Relaxed structures: SnZrS4

The amount of As in SnZrS4 was varied, by putting it in place of one S atom (site 7 of 8) in cells of 36 and 12 atoms. In each cell the atoms and the lattice relaxed.

As substituting for S (site 7 of 8) in SnZrS4 (P3m1), 4.17% As, relaxed in PBE+D3(BJ) (VASP):
{"group": "P31m", "cell": {"a": 6.33, "c": 23.07}, "sites": [["As", "1a", 0, 0, 0.5079], ["S", "1a", 0, 0, 0.0019], ["S", "1a", 0, 0, 0.2539], ["S", "1a", 0, 0, 0.7481], ["S", "2b", "1/3", "2/3", 0.0019], ["S", "2b", "1/3", "2/3", 0.2539], ["S", "2b", "1/3", "2/3", 0.5002], ["S", "2b", "1/3", "2/3", 0.7477], ["S", "3c", 0, 0.3306, 0.6219], ["S", "3c", 0, 0.3334, 0.1254], ["S", "3c", 0, 0.6666, 0.8733], ["S", "3c", 0, 0.6693, 0.374], ["Sn", "3c", 0, 0.3334, 0.9376], ["Sn", "3c", 0, 0.6667, 0.1897], ["Zr", "3c", 0, 0.3354, 0.4367], ["Zr", "3c", 0, 0.6666, 0.685]]}

As substituting for S (site 7 of 8) in SnZrS4 (P3m1), 12.5% As, relaxed in PBE+D3(BJ) (VASP):
12
Lattice="3.6169 0 0 -1.8084 -3.1323 0 0 0 -23.7078" pbc="T T T"
Sn 0 -2.088 -22.246
S 1.808 -1.044 -20.753
S 0 0 -17.838
Zr 1.808 -1.044 -16.368
S 0 -2.088 -14.893
As 0 0 -12.058
Zr 0 -2.088 -10.159
S 1.808 -1.044 -8.734
S 0 0 -5.908
Sn 1.808 -1.044 -4.41
S 0 -2.088 -2.917
S 0 0 -0.036
